Relaxed structures: CaF2

The amount of K in CaF2 was varied, by putting it in place of one Ca atom in cells of 48, 24 and 12 atoms. In each cell the atoms and the lattice relaxed.

K substituting for Ca in CaF2 (Fm-3m), 6.25% K, spin-polarized, relaxed in r2SCAN (our DFT code):
{"group": "Im-3m", "cell": {"a": 10.949}, "sites": [["Ca", "6b", 0, 0, 0.5], ["Ca", "24h", 0, 0.2507, 0.2507], ["F", "16f", 0.1351, 0.1351, 0.1351], ["F", "48k", 0.1228, 0.3754, 0.3754], ["K", "2a", 0, 0, 0]]}

K substituting for Ca in CaF2 (Fm-3m), 6.25% K, spin-polarized, relaxed in PBEsol (our DFT code):
{"group": "Im-3m", "cell": {"a": 10.912}, "sites": [["Ca", "6b", 0, 0, 0.5], ["Ca", "24h", 0, 0.2506, 0.2506], ["F", "16f", 0.1351, 0.1351, 0.1351], ["F", "48k", 0.1228, 0.3755, 0.3755], ["K", "2a", 0, 0, 0]]}

K substituting for Ca in CaF2 (Fm-3m), 12.5% K, relaxed in r2SCAN (our DFT code):
{"group": "Fm-3m", "cell": {"a": 11.022}, "sites": [["Ca", "4b", 0, 0, 0.5], ["Ca", "24d", 0, 0.25, 0.25], ["F", "32f", 0.1224, 0.1224, 0.3776], ["F", "32f", 0.1349, 0.1349, 0.1349], ["K", "4a", 0, 0, 0]]}

K substituting for Ca in CaF2 (Fm-3m), 12.5% K, relaxed in PBEsol (our DFT code):
{"group": "Fm-3m", "cell": {"a": 10.985}, "sites": [["Ca", "4b", 0, 0, 0.5], ["Ca", "24d", 0, 0.25, 0.25], ["F", "32f", 0.1224, 0.1224, 0.3776], ["F", "32f", 0.135, 0.135, 0.135], ["K", "4a", 0, 0, 0]]}

K substituting for Ca in CaF2 (Fm-3m), 25% K, spin-polarized, relaxed in r2SCAN (our DFT code):
{"group": "Pm-3m", "cell": {"a": 5.576}, "sites": [["Ca", "3c", 0, 0.5, 0.5], ["F", "8g", 0.2643, 0.2643, 0.2643], ["K", "1a", 0, 0, 0]]}

K substituting for Ca in CaF2 (Fm-3m), 25% K, spin-polarized, relaxed in PBEsol (our DFT code):
{"group": "Pm-3m", "cell": {"a": 5.557}, "sites": [["Ca", "3c", 0, 0.5, 0.5], ["F", "8g", 0.2643, 0.2643, 0.2643], ["K", "1a", 0, 0, 0]]}

K substituting for Ca in CaF2 (Fm-3m), 25% K, spin-polarized, relaxed in PBEsol+D3(BJ) (VASP):
{"group": "Pm-3m", "cell": {"a": 5.51}, "sites": [["Ca", "3c", 0, 0.5, 0.5], ["F", "8g", 0.2641, 0.2641, 0.2641], ["K", "1a", 0, 0, 0]]}
